Crystal record: CaNiSb (I41md)

The starting structure is that of CaPtAs (I41md), with Pt replaced by Ni, and As replaced by Sb.

Method
VASP relaxed the atoms and the lattice in PBE, with PBE PAW potentials (Ca_pv, Ni_pv, Sb), a 520 eV cutoff, Gaussian smearing of 0.1 eV and 6×6×6 k-points along the computed cell's own vectors. The spins are collinear and spin–orbit coupling is left out, so no moment has an orbital part. An atom's moment is the part within a sphere round it, so the atoms' moments needn't add up to the cell's.

Computing times, on virtual CPUs of a shared server
Method | k-points | Work | Runs | Total CPU time
PBE (VASP) | 6×6×6 | 1 cell of 18 atoms, relaxed | 5 | 8.3 h
A total includes any relaxation, mostly from another method's geometry, and further runs for band edges, spin states, other properties or references, whose cells and meshes can differ.

The PBE formation energy is against the pure elements, each relaxed by the same method, and has no fitted corrections. In a test on known compounds, such values lay typically 0.05 eV per atom from measured enthalpies, and over 0.18 in one case of ten. It doesn't show whether the crystal is stable against other compounds.

Structure
The crystal is tetragonal (I41md). Its 18-atom cell in fractional coordinates:
a, b, c = 4.305, 4.305, 22.534 Å; α, β, γ = 95.48°, 84.52°, 90°
Ca 0.0005 0.4995 0.999
Ca 0.2505 0.7495 0.499
Ca 0.834 0.666 0.332
Ca 0.084 0.916 0.832
Ca 0.1674 0.3326 0.6652
Ca 0.4174 0.5826 0.1652
Ni 0.6119 0.3881 0.7763
Ni 0.3619 0.1381 0.2763
Ni 0.5283 0.9717 0.9433
Ni 0.9453 0.0547 0.1094
Ni 0.6953 0.8047 0.6094
Ni 0.7783 0.2217 0.4433
Sb 0.3062 0.1938 0.3877
Sb 0.7228 0.2772 0.5544
Sb 0.4728 0.0272 0.0544
Sb 0.5562 0.4438 0.8877
Sb 0.8897 0.1103 0.2206
Sb 0.6397 0.8603 0.7206

Spin moments in μB, in the same order of atoms:
PBE: 0.00 0.00 0.00 0.00 0.00 0.00 0.00 0.00 0.00 0.00 0.00 0.00 0.00 0.00 0.00 0.00 0.00 0.00

Results
Property | Method and value
Net spin moment of the 18-atom cell | PBE gives 0.00 μB
Formation energy | PBE gives −0.639 eV/atom
Volume | PBE gives 22.99 Å³ per atom

In PBE the state given has no atom with a moment of 0.1 μB or more, and no gap or one of under 0.1 eV. Its spins started with sizes of 1.5 μB on Ni. The crystal was first relaxed from a start with parallel spins, and two other patterns of signs were then tried at that geometry. Both ended with much the same moments as the first. An order that wasn't tried may lie lower. The relaxation kept the symmetry of the atoms and their starting spins. Any distortions of under 0.02 Å were then averaged out.